Crystal record: KAuSeS (Pmc21)

KAuSeS was modelled from KAuSe2 (P4/mbm) by replacing 50% of the Se by S in an ordered pattern.

Method
We optimised the atoms and lattice with plane-wave r2SCAN in our DFT code, keeping the symmetry. We then ran the hybrid HSE06 (VASP) on the result. For comparison we relaxed it with PBEsol (our DFT code).

Computing times, on virtual CPUs of a shared AMD EPYC server
Method | k-points | One run
r2SCAN (our DFT code) | 3×3×7 | 51 s on 1 CPU
PBEsol (our DFT code) | 3×3×7 | 24 s on 1 CPU
r2SCAN+D3(BJ) (GPAW) | 3×3×7 | not given
TASK (VASP) | 3×3×7 | not given
HSE06 (VASP) | 2×2×4 | not given
DSH (our DFT code) | 2×2×4 | 86 s on 1 CPU
One run is the wall time to compute the 8-atom cell from scratch, at fixed geometry with those k-points, plus any analysis of its bands, orbitals and charges, which differs between methods. One run of DSH (our DFT code) leaves out the run for its permittivity.

The formation energy's elemental references include the S8 molecule.

Properties
Band gap (eV): r2SCAN gives 1.13, HSE06 gives 1.83, PBEsol gives 0.88
Formation energy (eV/atom): r2SCAN gives −0.711, PBEsol gives −0.586
Volume per atom (Å³): r2SCAN gives 26.37, PBEsol gives 25.63
Mean static permittivity: r2SCAN gives 9.5, PBEsol gives 10.6
Bulk modulus (GPa): PBEsol gives 25
Harmonic-mean electron mass (m_e): r2SCAN gives 0.666, PBEsol gives 0.644

In r2SCAN the gap is indirect; the valence edge is mainly Se p and S p; the conduction edge is mainly Se p, S p and Au d.

Stability
At 0 K, r2SCAN finds no imaginary vibration at the zone centre. Its r2SCAN energy of mixing from KAuSe2 and KAuS2 in the P4/mbm structure is +4 meV/atom.

Structure
data_KAuSeS
_symmetry_space_group_name_H-M 'Pmc21'
_symmetry_Int_Tables_number 26
_cell_length_a 3.601
_cell_length_b 7.672
_cell_length_c 7.637
_cell_angle_alpha 90
_cell_angle_beta 90
_cell_angle_gamma 90
loop_
_atom_site_label
_atom_site_fract_x
_atom_site_fract_y
_atom_site_fract_z
K1 0 0.2291 0.5033
S1 0.5 0.1043 0.8502
Se1 0.5 0.4052 0.1522
Au1 0 0.2499 0.9943